Relaxed structures: Mg2SiGeO6

Biaxial strain was applied to Mg2SiGeO6 in the (0001) plane. Positive strain is tensile. The atoms and the rest of the lattice relaxed, so that the only stress is the imposed one.

Mg2SiGeO6 (R3), +0.5% biaxial strain in the (0001) plane, relaxed in LDA (VASP):
{"group": "R3", "cell": {"a": 4.845, "c": 13.451}, "sites": [["Ge", "3a", 0, 0, 0.1538], ["Mg", "3a", 0, 0, 0.3578], ["Mg", "3a", 0, 0, 0.6392], ["O", "9b", 0.0175, 0.3029, 0.758], ["O", "9b", 0.0432, 0.7083, 0.9103], ["Si", "3a", 0, 0, 0.8442]]}

Mg2SiGeO6 (R3), +1% biaxial strain in the (0001) plane, relaxed in LDA (VASP):
{"group": "R3", "cell": {"a": 4.87, "c": 13.414}, "sites": [["Ge", "3a", 0, 0, 0.8464], ["Mg", "3a", 0, 0, 0.3612], ["Mg", "3a", 0, 0, 0.6417], ["O", "9b", 0.0016, 0.6247, 0.423], ["O", "9b", 0.0484, 0.3639, 0.9087], ["Si", "3a", 0, 0, 0.1557]]}

Mg2SiGeO6 (R3), +1.5% biaxial strain in the (0001) plane, relaxed in LDA (VASP):
{"group": "R3", "cell": {"a": 4.894, "c": 13.379}, "sites": [["Ge", "3a", 0, 0, 0.1535], ["Mg", "3a", 0, 0, 0.3588], ["Mg", "3a", 0, 0, 0.6384], ["O", "9b", 0.0182, 0.3026, 0.7579], ["O", "9b", 0.044, 0.709, 0.9104], ["Si", "3a", 0, 0, 0.8445]]}

Mg2SiGeO6 (R3), +1.5% biaxial strain in the (0001) plane, other dimensions held, relaxed in LDA (VASP):
{"group": "R3", "cell": {"a": 4.894, "c": 13.488}, "sites": [["Ge", "3a", 0, 0, 0.1539], ["Mg", "3a", 0, 0, 0.3587], ["Mg", "3a", 0, 0, 0.6386], ["O", "9b", 0.0185, 0.3028, 0.7582], ["O", "9b", 0.0439, 0.709, 0.91], ["Si", "3a", 0, 0, 0.8442]]}
